Crystal record: Ti4CN3 (P2/m)

This crystal was modelled from Nb4CN3 (P2/m; itself made from NbN by substitution) by replacing Nb by Ti.

Structure relaxed by r2SCAN in a DFT program. Relaxed separately: the hybrid HSE06 and PBEsol.

Computing times, on virtual CPUs of a shared AMD EPYC server
Method | k-points | One run
r2SCAN | 7×12×7 | 65 s on 1 CPU
PBEsol | 7×12×7 | 41 s on 1 CPU
r2SCAN+SOC | 7×12×7 | 84 s on 2 CPUs
HSE06 | 6×10×6 | 55 s on 4 CPUs
HSE12 | 6×10×6 | 70 s on 4 CPUs
PBEsol+DMFT (w2dynamics) | 12×8×8 | not given
One run is the wall time to compute the 8-atom cell from scratch, at fixed geometry with those k-points, plus any analysis of its bands, orbitals and charges, which differs between methods. DMFT's k-points and times are for primitive cells, which can have fewer atoms, and one run covers its bands and all the iterations of its loop.

The formation energy's elemental references include diamond-cubic C. The resistivity is only the part that phonons cause in a perfect, ordered crystal, by the Boltzmann equation with harmonic phonons and no thermal expansion. In tests, half of 74 compounds measured 1.1 to 2 times r2SCAN's value, or 1.2 to 2.1 times PBEsol's, in part from their defects. A quarter measured more, carbides often several times as much, and a few about a third less than was computed. The mean over directions is the inverse of the mean conductivity, and is near a polycrystal's value. HSE06 tends to make a metal's bands too wide and its moments too large, so a GGA is often nearer to measurement.

data_Ti4CN3
_symmetry_space_group_name_H-M 'P2/m'
_symmetry_Int_Tables_number 10
_cell_length_a 5.112
_cell_length_b 2.954
_cell_length_c 5.118
_cell_angle_alpha 90
_cell_angle_beta 90.19
_cell_angle_gamma 90
loop_
_atom_site_label
_atom_site_fract_x
_atom_site_fract_y
_atom_site_fract_z
C1 0.5 0.5 0
N1 0 0 0.5
N2 0 0 0
N3 0.5 0.5 0.5
Ti1 0.1673 0.5 0.7528
Ti2 0.3331 0 0.2453

Property | r2SCAN | HSE06 | PBEsol
Formation energy (eV/atom) | −1.568 | −1.495 | −1.538
Volume per atom (Å³) | 9.66 | 9.50 | 9.46
Resistivity from phonons at 300 K (mean over directions), in μΩ cm | 31.6 | n/a | 24.8
Bulk modulus (GPa) | n/a | n/a | 284

It has no band gap in r2SCAN, and the states at the Fermi level are mainly Ti d. It has none in HSE06 or HSE12 either. Dynamical mean-field theory (PBEsol+DMFT in w2dynamics; U = 4.6 eV and J = 0.57 eV on Ti d; a static U of 6 eV on N p) describes the paramagnet at 600 K. Such results depend on U and J, and some true Mott insulators stay metals. The paramagnet is a Fermi liquid. It has a mass enhancement of 1.1 and no large unscreened d moment.

At 0 K, r2SCAN finds no imaginary vibration in a supercell of 128 atoms.